Relaxed structures: VIr8

Films of VIr8 were cut with (100) or (110) faces. Each has the bulk's composition, and bare surfaces. Indices refer to the conventional cell of the ordered crystal (I4/mmm). On the cubic axes of the simpler crystal in which V and Ir aren't told apart, (100) is of the type {110} and (110) is of the type {100}. The in-plane lattice was held at the bulk's, and all atoms relaxed.

The (100) surface of VIr8 (I4/mmm), 8.1 Å film, relaxed in r2SCAN:
18
Lattice="3.8251 0 0 0 8.1278 0 0 0 19.7969" pbc="T T F"
Ir 0 0 6.602
Ir 0 2.774 6.628
Ir 0 5.354 6.628
Ir 1.913 1.384 7.841
Ir 1.913 6.744 7.841
V 1.913 4.064 7.962
Ir 0 0 9.206
Ir 0 2.76 9.174
Ir 0 5.368 9.174
Ir 1.913 1.304 10.623
Ir 1.913 4.064 10.591
Ir 1.913 6.824 10.623
V 0 0 11.835
Ir 0 2.68 11.956
Ir 0 5.448 11.956
Ir 1.913 1.29 13.169
Ir 1.913 4.064 13.195
Ir 1.913 6.838 13.169

The (100) surface of VIr8 (I4/mmm), 8.1 Å film, relaxed in PBEsol:
18
Lattice="3.8108 0 0 0 8.0955 0 0 0 19.7969" pbc="T T F"
Ir 0 0 6.611
Ir 0 2.762 6.644
Ir 0 5.333 6.644
Ir 1.905 1.374 7.85
Ir 1.905 6.721 7.85
V 1.905 4.048 7.957
Ir 0 0 9.212
Ir 0 2.744 9.187
Ir 0 5.351 9.187
Ir 1.905 1.303 10.61
Ir 1.905 4.048 10.585
Ir 1.905 6.792 10.61
V 0 0 11.84
Ir 0 2.674 11.947
Ir 0 5.422 11.947
Ir 1.905 1.286 13.153
Ir 1.905 4.048 13.186
Ir 1.905 6.81 13.153

The (110) surface of VIr8 (I4/mmm), 11.4 Å film, relaxed in r2SCAN:
18
Lattice="6.0571 0.001 0 -1.2084 3.6292 0 0 0 22.5031" pbc="T T F"
Ir 0 0 6.574
Ir 3.653 1.216 6.574
Ir 1.196 2.414 6.574
V -0.604 1.815 8.328
Ir 1.777 0.592 8.374
Ir 3.072 3.039 8.374
Ir 0 0 10.253
Ir 3.647 1.214 10.281
Ir 1.201 2.416 10.281
Ir 1.805 0.601 12.222
Ir -0.604 1.815 12.25
Ir 3.043 3.029 12.222
Ir 3.676 1.224 14.129
Ir 1.173 2.406 14.129
V 0 0 14.175
Ir 1.8 0.599 15.929
Ir -0.604 1.815 15.929
Ir 3.048 3.031 15.929

The (110) surface of VIr8 (I4/mmm), 11.4 Å film, relaxed in PBEsol:
18
Lattice="6.0332 0.0006 0 -1.2039 3.6157 0 0 0 22.5031" pbc="T T F"
Ir 0 0 6.592
Ir 3.639 1.212 6.589
Ir 1.191 2.405 6.589
V -0.602 1.808 8.334
Ir 1.775 0.591 8.386
Ir 3.055 3.025 8.386
Ir 0 0 10.262
Ir 3.633 1.21 10.285
Ir 1.196 2.406 10.285
Ir 1.798 0.599 12.218
Ir -0.602 1.808 12.241
Ir 3.031 3.018 12.218
Ir 3.657 1.218 14.117
Ir 1.173 2.399 14.117
V 0 0 14.169
Ir 1.793 0.597 15.914
Ir -0.602 1.808 15.911
Ir 3.037 3.019 15.914
